Relaxed structures: Hf5Al4

In Hf5Al4, every Al atom was replaced by Ga or Sb. Each began in the structure of Hf5Al4, and the atoms and the lattice relaxed within its symmetry.

Hf5Al4 (P63/mcm), relaxed in vdW-DF3-opt2 (Quantum ESPRESSO):
{"group": "P6_3/mcm", "cell": {"a": 8.312, "c": 5.742}, "sites": [["Al", "2b", 0, 0, 0], ["Al", "6g", 0, 0.371, 0.75], ["Hf", "4d", "1/3", "2/3", 0], ["Hf", "6g", 0, 0.292, 0.25]]}

Hf5Al4 (P63/mcm), relaxed in r2SCAN+SOC (our DFT code):
{"group": "P6_3/mcm", "cell": {"a": 8.29, "c": 5.763}, "sites": [["Al", "2b", 0, 0, 0], ["Al", "6g", 0, 0.3733, 0.75], ["Hf", "4d", "1/3", "2/3", 0], ["Hf", "6g", 0, 0.2888, 0.25]]}

Hf5Ga4 (P63/mcm), relaxed in PBEsol (our DFT code):
{"group": "P6_3/mcm", "cell": {"a": 8.192, "c": 5.659}, "sites": [["Ga", "2b", 0, 0, 0], ["Ga", "6g", 0, 0.3802, 0.75], ["Hf", "4d", "1/3", "2/3", 0], ["Hf", "6g", 0, 0.2779, 0.25]]}

Hf5Ga4 (P63/mcm), relaxed in vdW-DF3-opt2 (Quantum ESPRESSO):
{"group": "P6_3/mcm", "cell": {"a": 8.23, "c": 5.688}, "sites": [["Ga", "2b", 0, 0, 0], ["Ga", "6g", 0, 0.3804, 0.75], ["Hf", "4d", "1/3", "2/3", 0], ["Hf", "6g", 0, 0.2775, 0.25]]}

Hf5Ga4 (P63/mcm), relaxed in HSE06 (our DFT code):
{"group": "P6_3/mcm", "cell": {"a": 8.257, "c": 5.779}, "sites": [["Ga", "2b", 0, 0, 0], ["Ga", "6g", 0, 0.3828, 0.75], ["Hf", "4d", "1/3", "2/3", 0], ["Hf", "6g", 0, 0.2741, 0.25]]}

Hf5Sb4 (P63/mcm), relaxed in PBEsol (our DFT code):
{"group": "P6_3/mcm", "cell": {"a": 8.659, "c": 5.843}, "sites": [["Hf", "4d", "1/3", "2/3", 0], ["Hf", "6g", 0, 0.2849, 0.25], ["Sb", "2b", 0, 0, 0], ["Sb", "6g", 0, 0.3859, 0.75]]}

Hf5Sb4 (P63/mcm), relaxed in vdW-DF3-opt2 (Quantum ESPRESSO):
{"group": "P6_3/mcm", "cell": {"a": 8.722, "c": 5.879}, "sites": [["Hf", "4d", "1/3", "2/3", 0], ["Hf", "6g", 0, 0.2861, 0.25], ["Sb", "2b", 0, 0, 0], ["Sb", "6g", 0, 0.3848, 0.75]]}

Hf5Sb4 (P63/mcm), relaxed in r2SCAN+SOC (our DFT code):
{"group": "P6_3/mcm", "cell": {"a": 8.73, "c": 5.887}, "sites": [["Hf", "4d", "1/3", "2/3", 0], ["Hf", "6g", 0, 0.2848, 0.25], ["Sb", "2b", 0, 0, 0], ["Sb", "6g", 0, 0.3869, 0.75]]}

Hf5Sb4 (P63/mcm), relaxed in HSE06 (our DFT code):
{"group": "P6_3/mcm", "cell": {"a": 8.731, "c": 5.881}, "sites": [["Hf", "4d", "1/3", "2/3", 0], ["Hf", "6g", 0, 0.2839, 0.25], ["Sb", "2b", 0, 0, 0], ["Sb", "6g", 0, 0.3875, 0.75]]}

Hf5Ga4 (P63/mcm), held on the lattice of Hf5Al4, relaxed in r2SCAN (our DFT code):
{"group": "P6_3/mcm", "cell": {"a": 8.3, "c": 5.764}, "sites": [["Ga", "2b", 0, 0, 0], ["Ga", "6g", 0, 0.3832, 0.75], ["Hf", "4d", "1/3", "2/3", 0], ["Hf", "6g", 0, 0.274, 0.25]]}

Hf5Ga4 (P63/mcm), held on the lattice of Hf5Al4, relaxed in PBEsol (our DFT code):
{"group": "P6_3/mcm", "cell": {"a": 8.263, "c": 5.708}, "sites": [["Ga", "2b", 0, 0, 0], ["Ga", "6g", 0, 0.381, 0.75], ["Hf", "4d", "1/3", "2/3", 0], ["Hf", "6g", 0, 0.2769, 0.25]]}

Hf5Ga4 (P63/mcm), held on the lattice of Hf5Al4, relaxed in vdW-DF3-opt2 (Quantum ESPRESSO):
{"group": "P6_3/mcm", "cell": {"a": 8.312, "c": 5.741}, "sites": [["Ga", "2b", 0, 0, 0], ["Ga", "6g", 0, 0.3814, 0.75], ["Hf", "4d", "1/3", "2/3", 0], ["Hf", "6g", 0, 0.2762, 0.25]]}

Hf5Ga4 (P63/mcm), held on the lattice of Hf5Al4, relaxed in HSE06 (our DFT code):
{"group": "P6_3/mcm", "cell": {"a": 8.308, "c": 5.799}, "sites": [["Ga", "2b", 0, 0, 0], ["Ga", "6g", 0, 0.3833, 0.75], ["Hf", "4d", "1/3", "2/3", 0], ["Hf", "6g", 0, 0.2735, 0.25]]}
